Relaxed structures: La3PdSn3Ge2

Films of La3PdSn3Ge2 with (10-10) faces were cut to different thicknesses. Each has the bulk's composition, and bare surfaces. Indices refer to the conventional cell of the ordered crystal (P-62m). The in-plane lattice was held at the bulk's, and all atoms relaxed.

La3PdSn3Ge2 (P-62m), relaxed in PBEsol:
{"group": "P-62m", "cell": {"a": 7.629, "c": 4.391}, "sites": [["Ge", "2c", "1/3", "2/3", 0], ["La", "3g", 0, 0.4022, 0.5], ["Pd", "1b", 0, 0, 0.5], ["Sn", "3f", 0, 0.7586, 0]]}

The (10-10) surface of La3PdSn3Ge2 (P-62m), 6.6 Å film, relaxed in r2SCAN:
9
Lattice="7.7339 0 0 0 4.4427 0 0 0 18.3162" pbc="T T F"
La 2.282 0 6.608
Ge 0.201 2.221 7.004
Sn 4.806 2.221 7.622
Pd 3.704 0 9.158
La 6.901 0 9.158
Sn 1.887 2.221 9.158
Sn 4.806 2.221 10.694
Ge 0.201 2.221 11.312
La 2.282 0 11.708

The (10-10) surface of La3PdSn3Ge2 (P-62m), 6.6 Å film, relaxed in PBEsol:
9
Lattice="7.6289 0 0 0 4.3913 0 0 0 18.3162" pbc="T T F"
La 2.253 0 6.638
Ge 0.164 2.196 7.012
Sn 4.76 2.196 7.626
Pd 3.674 0 9.158
La 6.819 0 9.158
Sn 1.854 2.196 9.158
Sn 4.76 2.196 10.691
Ge 0.164 2.196 11.304
La 2.253 0 11.678

The (10-10) surface of La3PdSn3Ge2 (P-62m), 13.2 Å film, relaxed in r2SCAN:
18
Lattice="7.7339 0 0 0 4.4427 0 0 0 24.9231" pbc="T T F"
La 2.457 0 6.552
Ge 0.411 2.221 6.891
Sn 4.802 2.221 7.5
La 6.935 0 8.843
Sn 1.947 2.221 9.143
Pd 3.685 0 9.35
Sn 4.828 2.221 10.547
Ge 7.631 2.221 11.167
La 2.107 0 11.949
La 5.974 0 12.974
Ge 3.764 2.221 13.756
Sn 0.961 2.221 14.376
Pd 7.551 0 15.573
Sn 5.814 2.221 15.78
La 3.068 0 16.08
Sn 0.935 2.221 17.423
Ge 4.278 2.221 18.032
La 6.324 0 18.371

The (10-10) surface of La3PdSn3Ge2 (P-62m), 13.2 Å film, relaxed in PBEsol:
18
Lattice="7.6289 0 0 0 4.3913 0 0 0 24.9231" pbc="T T F"
La 2.368 0 6.628
Ge 0.297 2.196 6.989
Sn 4.761 2.196 7.534
La 6.847 0 9
Sn 1.906 2.196 9.194
Pd 3.664 0 9.271
Sn 4.744 2.196 10.615
Ge 7.574 2.196 11.287
La 2.169 0 11.913
La 5.984 0 13.01
Ge 3.759 2.196 13.637
Sn 0.929 2.196 14.308
Pd 7.479 0 15.653
Sn 5.72 2.196 15.729
La 3.032 0 15.923
Sn 0.946 2.196 17.389
Ge 4.111 2.196 17.935
La 6.183 0 18.296

The (10-10) surface of La3PdSn3Ge2 (P-62m), 19.8 Å film, relaxed in r2SCAN:
27
Lattice="7.7339 0 0 0 4.4427 0 0 0 31.5301" pbc="T T F"
La 2.649 0 6.418
Ge 0.612 2.221 6.764
Sn 4.955 2.221 7.428
La 7.107 0 8.716
Sn 2.147 2.221 8.988
Pd 3.908 0 9.245
Sn 5.004 2.221 10.492
Ge 0.063 2.221 11.064
La 2.191 0 11.746
La 5.977 0 12.916
Ge 3.632 2.221 13.519
Sn 0.599 2.221 14.23
La 2.715 0 15.765
Pd 7.018 0 15.765
Sn 5.385 2.221 15.765
Sn 0.599 2.221 17.3
Ge 3.632 2.221 18.011
La 5.977 0 18.614
La 2.191 0 19.785
Ge 0.063 2.221 20.466
Sn 5.004 2.221 21.039
Pd 3.908 0 22.285
Sn 2.147 2.221 22.543
La 7.107 0 22.814
Sn 4.955 2.221 24.102
Ge 0.612 2.221 24.766
La 2.649 0 25.113

The (10-10) surface of La3PdSn3Ge2 (P-62m), 19.8 Å film, relaxed in PBEsol:
27
Lattice="7.6289 0 0 0 4.3913 0 0 0 31.5301" pbc="T T F"
La 2.529 0 6.588
Ge 0.467 2.196 6.954
Sn 4.892 2.196 7.536
La 6.996 0 8.966
Sn 2.076 2.196 9.13
Pd 3.855 0 9.265
Sn 4.878 2.196 10.621
Ge 0.048 2.196 11.27
La 2.209 0 11.815
La 5.919 0 12.994
Ge 3.626 2.196 13.545
Sn 0.665 2.196 14.213
La 2.747 0 15.765
Pd 7.082 0 15.765
Sn 5.396 2.196 15.765
Sn 0.665 2.196 17.317
Ge 3.626 2.196 17.985
La 5.919 0 18.536
La 2.209 0 19.715
Ge 0.048 2.196 20.26
Sn 4.878 2.196 20.909
Pd 3.855 0 22.265
Sn 2.076 2.196 22.4
La 6.996 0 22.564
Sn 4.892 2.196 23.994
Ge 0.467 2.196 24.576
La 2.529 0 24.942
